Relaxed structures: Ta2WCN2

In Ta2WCN2, a fraction x of the W atoms was replaced by Mo. Every composition used one cell of 12 atoms with 2 of these sites, and the atoms and the lattice relaxed.

Ta2WCN2 (Pm), relaxed in r2SCAN (VASP):
{"group": "Pm", "cell": {"a": 5.174, "b": 2.889, "c": 5.238, "beta": 119.52}, "sites": [["C", "1a", 0.6089, 0, 0.0068], ["N", "1a", 0.3912, 0, 0.3899], ["N", "1a", 0.9942, 0, 0.6059], ["Ta", "1a", 0.0056, 0, 0.0002], ["Ta", "1b", 0.3351, 0.5, 0.6686], ["W", "1b", 0.665, 0.5, 0.3286]]}

Ta2WCN2 (Pm), relaxed in PBEsol (Quantum ESPRESSO):
{"group": "Pm", "cell": {"a": 5.138, "b": 2.873, "c": 5.206, "beta": 119.47}, "sites": [["C", "1a", 0.6069, 0, 0.0067], ["N", "1a", 0.3931, 0, 0.3912], ["N", "1a", 0.9939, 0, 0.6042], ["Ta", "1a", 0.006, 0, 0.0002], ["Ta", "1b", 0.3347, 0.5, 0.6682], ["W", "1b", 0.6653, 0.5, 0.3295]]}

Ta4MoWC2N4 (Cm), relaxed in r2SCAN (VASP):
{"group": "Cm", "cell": {"a": 10.349, "b": 5.779, "c": 5.247, "beta": 119.69}, "sites": [["C", "4b", 0.0515, 0.2509, 0.9938], ["Mo", "2a", 0.4182, 0.5, 0.6717], ["N", "4b", 0.2498, 0.2476, 0.6102], ["N", "4b", 0.4443, 0.2487, 0.3927], ["Ta", "2a", 0.0825, 0, 0.3302], ["Ta", "2a", 0.0841, 0.5, 0.3338], ["Ta", "4b", 0.2529, 0.2493, 0.9997], ["W", "2a", 0.4181, 0, 0.6712]]}

Ta4MoWC2N4 (Cm), relaxed in PBEsol (Quantum ESPRESSO):
{"group": "Cm", "cell": {"a": 10.271, "b": 5.742, "c": 5.215, "beta": 119.65}, "sites": [["C", "4b", 0.0503, 0.2504, 0.9934], ["Mo", "2a", 0.4179, 0.5, 0.6708], ["N", "4b", 0.2504, 0.2482, 0.609], ["N", "4b", 0.445, 0.2491, 0.395], ["Ta", "2a", 0.0826, 0, 0.3309], ["Ta", "2a", 0.0841, 0.5, 0.3338], ["Ta", "4b", 0.2531, 0.2495, 0.9997], ["W", "2a", 0.4178, 0, 0.6703]]}

Ta2MoCN2 (Pm), relaxed in PBEsol (Quantum ESPRESSO):
{"group": "Pm", "cell": {"a": 5.134, "b": 2.868, "c": 5.199, "beta": 119.36}, "sites": [["C", "1a", 0.6077, 0, 0.0065], ["Mo", "1b", 0.665, 0.5, 0.3293], ["N", "1a", 0.3903, 0, 0.3907], ["N", "1a", 0.9963, 0, 0.6061], ["Ta", "1a", 0.0068, 0, 0.0003], ["Ta", "1b", 0.3339, 0.5, 0.6672]]}
